Pr2Co2SiS8 (Cmc21)

The starting structure is that of La2Ga2GeS8 (Cmc21), with La replaced by Pr, Ga replaced by Co, and Ge replaced by Si.

VASP relaxed the atoms and the lattice in PBE, with PBE PAW potentials (Si, S, Co, Pr_3), a 520 eV cutoff, Gaussian smearing of 0.05 eV and 4×4×2 k-points along the computed cell's own vectors. The spins are collinear and spin–orbit coupling is left out, so no moment has an orbital part. An atom's moment is the part within a sphere round it, so the atoms' moments needn't add up to the cell's. In a test, a search of spin orders like the one below ended with antiparallel spins for three in four known antiferromagnets, and with parallel ones for seven in eight ferromagnets.

Computing times, on virtual CPUs of a shared server
Method | k-points | Work | Runs | Total CPU time
PBE (VASP) | 4×4×2 | 1 cell of 26 atoms, relaxed | 12 | 12 h
A total includes any relaxation, mostly from another method's geometry, and further runs for band edges, spin states, other properties or references, whose cells and meshes can differ.

The 4f electrons of Pr are frozen in the core, as in Pr³⁺, so no computed moment includes theirs. By Hund's rules the free ion has 3.2 μB, from spin and orbit together, and a crystal's field can lower that. The PBE formation energy is against the pure elements, each relaxed by the same method. It includes the fitted corrections of Wang et al. (2021) that the Materials Project uses: −0.503 eV for each S. In a test on known compounds, such values lay typically 0.05 eV per atom from measured enthalpies, and over 0.18 in one case of ten. It doesn't show whether the crystal is stable against other compounds.

The crystal is orthorhombic, Cmc21 (No. 36), with a = 17.548 Å, b = 5.663 Å, c = 10.713 Å. These and the sites are of the conventional cell, and the computed one has 26 atoms.

Element | Site | Position | Spin moment in PBE, without the 4f electrons of Pr (μB)
Si | 4a | 0, 0.5533, 0.3244 | 0.00
S | 8b | 0.3097, 0.3428, 0.3351 | 0.00
S | 8b | 0.0935, 0.2984, 0.3276 | 0.00
S | 8b | 0.3055, 0.0016, 0.0894 | 0.00
S | 4a | 0, 0.2484, 0.6584 | 0.00
S | 4a | 0, 0.2302, 0.9854 | 0.00
Co | 8b | 0.2014, 0.4856, 0.2911 | 0.00
Pr | 8b | 0.1357, 0.0102, 0.0899 | 0.00

Net spin moment of the 26-atom cell, without the 4f electrons of Pr: PBE gives 0.00 μB
Formation energy: PBE gives −1.271 eV/atom
Volume: PBE gives 20.47 Å³ per atom

In PBE the state given has no atom with a moment of 0.1 μB or more, and no gap or one of under 0.1 eV. Its spins started with sizes of 0.6 μB on Co. The crystal was first relaxed from a start with parallel spins, and two other patterns of signs were then tried at that geometry. The first state is the one given. The nearest other had antiparallel spins that cancel, and lay within 1 meV per atom of Co of it, above or below. So small a difference leaves the true order open. The relaxation kept the symmetry of the atoms and their starting spins. Any distortions of under 0.02 Å were then averaged out.